Relaxed structures: MgBeZn2Te4

Biaxial strain was applied to MgBeZn2Te4 in the (10-10) plane. Positive strain is tensile. Indices refer to the conventional cell of the ordered crystal (R3m). The atoms and the rest of the lattice relaxed, so that the only stress is the imposed one.

MgBeZn2Te4 (R3m), relaxed in r2SCAN+D4:
{"group": "R3m", "cell": {"a": 4.277, "c": 42.373}, "sites": [["Be", "3a", 0, 0, 0.2527], ["Mg", "3a", 0, 0, 0.5029], ["Te", "3a", 0, 0, 0.06], ["Te", "3a", 0, 0, 0.3101], ["Te", "3a", 0, 0, 0.5688], ["Te", "3a", 0, 0, 0.8098], ["Zn", "3a", 0, 0, 0.7478], ["Zn", "3a", 0, 0, 0.998]]}

MgBeZn2Te4 (R3m), relaxed in HISS:
{"group": "R3m", "cell": {"a": 4.283, "c": 42.455}, "sites": [["Be", "3a", 0, 0, 0.7473], ["Mg", "3a", 0, 0, 0.497], ["Te", "3a", 0, 0, 0.1901], ["Te", "3a", 0, 0, 0.4311], ["Te", "3a", 0, 0, 0.6901], ["Te", "3a", 0, 0, 0.9401], ["Zn", "3a", 0, 0, 0.0021], ["Zn", "3a", 0, 0, 0.2522]]}

MgBeZn2Te4 (R3m), -0.8% biaxial strain in the (10-10) plane, relaxed in HSE06:
{"group": "Cm", "cell": {"a": 7.494, "b": 4.266, "c": 14.301, "beta": 99.8}, "sites": [["Be", "2a", 0.2518, 0, 0.7572], ["Mg", "2a", 0.0043, 0.5, 0.5092], ["Te", "2a", 0.0595, 0, 0.1801], ["Te", "2a", 0.0686, 0.5, 0.7069], ["Te", "2a", 0.309, 0, 0.9289], ["Te", "2a", 0.31, 0.5, 0.431], ["Zn", "2a", 0.2486, 0.5, 0.2438], ["Zn", "2a", 0.4983, 0.5, 0.9929]]}

MgBeZn2Te4 (R3m), -0.8% biaxial strain in the (10-10) plane, relaxed in PBEsol:
{"group": "Cm", "cell": {"a": 7.424, "b": 4.224, "c": 14.191, "beta": 99.77}, "sites": [["Be", "2a", 0.2522, 0, 0.7578], ["Mg", "2a", 0.0043, 0.5, 0.5094], ["Te", "2a", 0.0593, 0, 0.1797], ["Te", "2a", 0.0688, 0.5, 0.7082], ["Te", "2a", 0.3092, 0.5, 0.4287], ["Te", "2a", 0.3094, 0, 0.9302], ["Zn", "2a", 0.2482, 0.5, 0.2424], ["Zn", "2a", 0.4985, 0.5, 0.9935]]}

MgBeZn2Te4 (R3m), -0.8% biaxial strain in the (10-10) plane, relaxed in r2SCAN:
{"group": "Cm", "cell": {"a": 7.487, "b": 4.262, "c": 14.271, "beta": 99.8}, "sites": [["Be", "2a", 0.252, 0, 0.7578], ["Mg", "2a", 0.004, 0.5, 0.5083], ["Te", "2a", 0.0595, 0, 0.1803], ["Te", "2a", 0.0684, 0.5, 0.7065], ["Te", "2a", 0.3095, 0, 0.9305], ["Te", "2a", 0.3097, 0.5, 0.4299], ["Zn", "2a", 0.2484, 0.5, 0.2431], ["Zn", "2a", 0.4984, 0.5, 0.9936]]}

MgBeZn2Te4 (R3m), -0.8% biaxial strain in the (10-10) plane, relaxed in r2SCAN+D4:
{"group": "Cm", "cell": {"a": 7.455, "b": 4.243, "c": 14.218, "beta": 99.79}, "sites": [["Be", "2a", 0.252, 0, 0.7576], ["Mg", "2a", 0.0041, 0.5, 0.5086], ["Te", "2a", 0.0595, 0, 0.1802], ["Te", "2a", 0.0684, 0.5, 0.7066], ["Te", "2a", 0.3095, 0, 0.9305], ["Te", "2a", 0.3096, 0.5, 0.4298], ["Zn", "2a", 0.2484, 0.5, 0.2431], ["Zn", "2a", 0.4985, 0.5, 0.9936]]}

MgBeZn2Te4 (R3m), -1.6% biaxial strain in the (10-10) plane, relaxed in HSE06:
{"group": "Cm", "cell": {"a": 7.543, "b": 4.231, "c": 14.18, "beta": 99.69}, "sites": [["Be", "2a", 0.2509, 0, 0.7568], ["Mg", "2a", 0.0055, 0.5, 0.509], ["Te", "2a", 0.059, 0, 0.1804], ["Te", "2a", 0.0681, 0.5, 0.7071], ["Te", "2a", 0.3085, 0, 0.9292], ["Te", "2a", 0.3098, 0.5, 0.4314], ["Zn", "2a", 0.2493, 0.5, 0.2435], ["Zn", "2a", 0.4989, 0.5, 0.9926]]}

MgBeZn2Te4 (R3m), -1.6% biaxial strain in the (10-10) plane, relaxed in PBEsol:
{"group": "Cm", "cell": {"a": 7.474, "b": 4.19, "c": 14.071, "beta": 99.64}, "sites": [["Be", "2a", 0.2515, 0, 0.7573], ["Mg", "2a", 0.0055, 0.5, 0.5093], ["Te", "2a", 0.0589, 0, 0.18], ["Te", "2a", 0.0682, 0.5, 0.7085], ["Te", "2a", 0.3088, 0, 0.9304], ["Te", "2a", 0.309, 0.5, 0.4292], ["Zn", "2a", 0.249, 0.5, 0.2422], ["Zn", "2a", 0.4991, 0.5, 0.9931]]}

MgBeZn2Te4 (R3m), -1.6% biaxial strain in the (10-10) plane, relaxed in r2SCAN:
{"group": "Cm", "cell": {"a": 7.535, "b": 4.227, "c": 14.15, "beta": 99.68}, "sites": [["Be", "2a", 0.2512, 0, 0.7574], ["Mg", "2a", 0.0052, 0.5, 0.5082], ["Te", "2a", 0.059, 0, 0.1806], ["Te", "2a", 0.068, 0.5, 0.7068], ["Te", "2a", 0.309, 0, 0.9307], ["Te", "2a", 0.3095, 0.5, 0.4303], ["Zn", "2a", 0.249, 0.5, 0.2428], ["Zn", "2a", 0.4991, 0.5, 0.9933]]}

MgBeZn2Te4 (R3m), -1.6% biaxial strain in the (10-10) plane, relaxed in r2SCAN+D4:
{"group": "Cm", "cell": {"a": 7.504, "b": 4.209, "c": 14.098, "beta": 99.66}, "sites": [["Be", "2a", 0.2512, 0, 0.7572], ["Mg", "2a", 0.0053, 0.5, 0.5084], ["Te", "2a", 0.059, 0, 0.1805], ["Te", "2a", 0.068, 0.5, 0.7069], ["Te", "2a", 0.309, 0, 0.9307], ["Te", "2a", 0.3094, 0.5, 0.4303], ["Zn", "2a", 0.249, 0.5, 0.2428], ["Zn", "2a", 0.4991, 0.5, 0.9933]]}

MgBeZn2Te4 (R3m), -2.4% biaxial strain in the (10-10) plane, relaxed in HSE06:
{"group": "Cm", "cell": {"a": 7.593, "b": 4.197, "c": 14.06, "beta": 99.58}, "sites": [["Be", "2a", 0.25, 0, 0.7563], ["Mg", "2a", 0.0066, 0.5, 0.5088], ["Te", "2a", 0.0586, 0, 0.1808], ["Te", "2a", 0.0676, 0.5, 0.7074], ["Te", "2a", 0.308, 0, 0.9294], ["Te", "2a", 0.3096, 0.5, 0.4318], ["Zn", "2a", 0.2501, 0.5, 0.2433], ["Zn", "2a", 0.4996, 0.5, 0.9922]]}

MgBeZn2Te4 (R3m), -2.4% biaxial strain in the (10-10) plane, relaxed in PBEsol:
{"group": "Cm", "cell": {"a": 7.526, "b": 4.156, "c": 13.952, "beta": 99.54}, "sites": [["Be", "2a", 0.2506, 0, 0.7568], ["Mg", "2a", 0.0068, 0.5, 0.5091], ["Te", "2a", 0.0582, 0, 0.1804], ["Te", "2a", 0.0673, 0.5, 0.7088], ["Te", "2a", 0.3085, 0, 0.9306], ["Te", "2a", 0.3088, 0.5, 0.4297], ["Zn", "2a", 0.0001, 0, 0.9927], ["Zn", "2a", 0.2496, 0.5, 0.2419]]}

MgBeZn2Te4 (R3m), -2.4% biaxial strain in the (10-10) plane, relaxed in r2SCAN:
{"group": "Cm", "cell": {"a": 7.586, "b": 4.193, "c": 14.03, "beta": 99.56}, "sites": [["Be", "2a", 0.2501, 0, 0.7569], ["Mg", "2a", 0.0065, 0.5, 0.508], ["Te", "2a", 0.0584, 0, 0.181], ["Te", "2a", 0.0674, 0.5, 0.707], ["Te", "2a", 0.3086, 0, 0.9309], ["Te", "2a", 0.3094, 0.5, 0.4308], ["Zn", "2a", 0.2495, 0.5, 0.2426], ["Zn", "2a", 0.4999, 0.5, 0.9929]]}

MgBeZn2Te4 (R3m), -2.4% biaxial strain in the (10-10) plane, relaxed in r2SCAN+D4:
{"group": "Cm", "cell": {"a": 7.555, "b": 4.175, "c": 13.978, "beta": 99.54}, "sites": [["Be", "2a", 0.2503, 0, 0.7567], ["Mg", "2a", 0.0065, 0.5, 0.5082], ["Te", "2a", 0.0585, 0, 0.1809], ["Te", "2a", 0.0674, 0.5, 0.7072], ["Te", "2a", 0.3085, 0, 0.9309], ["Te", "2a", 0.3093, 0.5, 0.4307], ["Zn", "2a", 0.2498, 0.5, 0.2425], ["Zn", "2a", 0.4998, 0.5, 0.9929]]}

MgBeZn2Te4 (R3m), -2.4% biaxial strain in the (10-10) plane, relaxed in HISS:
{"group": "Cm", "cell": {"a": 7.562, "b": 4.18, "c": 14.006, "beta": 99.58}, "sites": [["Be", "2a", 0.2501, 0, 0.7568], ["Mg", "2a", 0.0066, 0.5, 0.5084], ["Te", "2a", 0.0585, 0, 0.1808], ["Te", "2a", 0.0676, 0.5, 0.7073], ["Te", "2a", 0.3083, 0, 0.9303], ["Te", "2a", 0.3095, 0.5, 0.4311], ["Zn", "2a", 0.2498, 0.5, 0.2428], ["Zn", "2a", 0.4997, 0.5, 0.9926]]}

MgBeZn2Te4 (R3m), -2.4% biaxial strain in the (10-10) plane, other dimensions held, relaxed in HSE06:
{"group": "Cm", "cell": {"a": 7.448, "b": 4.197, "c": 14.085, "beta": 100.15}, "sites": [["Be", "2a", 0.2494, 0, 0.7563], ["Mg", "2a", 0.0066, 0.5, 0.5096], ["Te", "2a", 0.0595, 0, 0.1803], ["Te", "2a", 0.0659, 0.5, 0.7073], ["Te", "2a", 0.3084, 0, 0.9289], ["Te", "2a", 0.3102, 0.5, 0.4313], ["Zn", "2a", 0.2505, 0.5, 0.2437], ["Zn", "2a", 0.4995, 0.5, 0.9926]]}

MgBeZn2Te4 (R3m), -2.4% biaxial strain in the (10-10) plane, other dimensions held, relaxed in PBEsol:
{"group": "Cm", "cell": {"a": 7.375, "b": 4.156, "c": 13.978, "beta": 100.13}, "sites": [["Be", "2a", 0.2493, 0, 0.7567], ["Mg", "2a", 0.0072, 0.5, 0.5101], ["Te", "2a", 0.0596, 0, 0.1799], ["Te", "2a", 0.0654, 0.5, 0.7087], ["Te", "2a", 0.3087, 0, 0.93], ["Te", "2a", 0.3099, 0.5, 0.4292], ["Zn", "2a", 0.2504, 0.5, 0.2423], ["Zn", "2a", 0.4996, 0.5, 0.9931]]}

MgBeZn2Te4 (R3m), -2.4% biaxial strain in the (10-10) plane, other dimensions held, relaxed in r2SCAN:
{"group": "Cm", "cell": {"a": 7.441, "b": 4.193, "c": 14.056, "beta": 100.16}, "sites": [["Be", "2a", 0.2493, 0, 0.7568], ["Mg", "2a", 0.0066, 0.5, 0.5088], ["Te", "2a", 0.0597, 0, 0.1805], ["Te", "2a", 0.0655, 0.5, 0.7069], ["Te", "2a", 0.3089, 0, 0.9304], ["Te", "2a", 0.3102, 0.5, 0.4303], ["Zn", "2a", 0.2503, 0.5, 0.2429], ["Zn", "2a", 0.4996, 0.5, 0.9933]]}

MgBeZn2Te4 (R3m), -2.4% biaxial strain in the (10-10) plane, other dimensions held, relaxed in r2SCAN+D4:
{"group": "Cm", "cell": {"a": 7.409, "b": 4.175, "c": 14.005, "beta": 100.16}, "sites": [["Be", "2a", 0.2493, 0, 0.7567], ["Mg", "2a", 0.0068, 0.5, 0.5091], ["Te", "2a", 0.0597, 0, 0.1804], ["Te", "2a", 0.0654, 0.5, 0.7071], ["Te", "2a", 0.3088, 0, 0.9303], ["Te", "2a", 0.3101, 0.5, 0.4302], ["Zn", "2a", 0.2503, 0.5, 0.2429], ["Zn", "2a", 0.4996, 0.5, 0.9932]]}
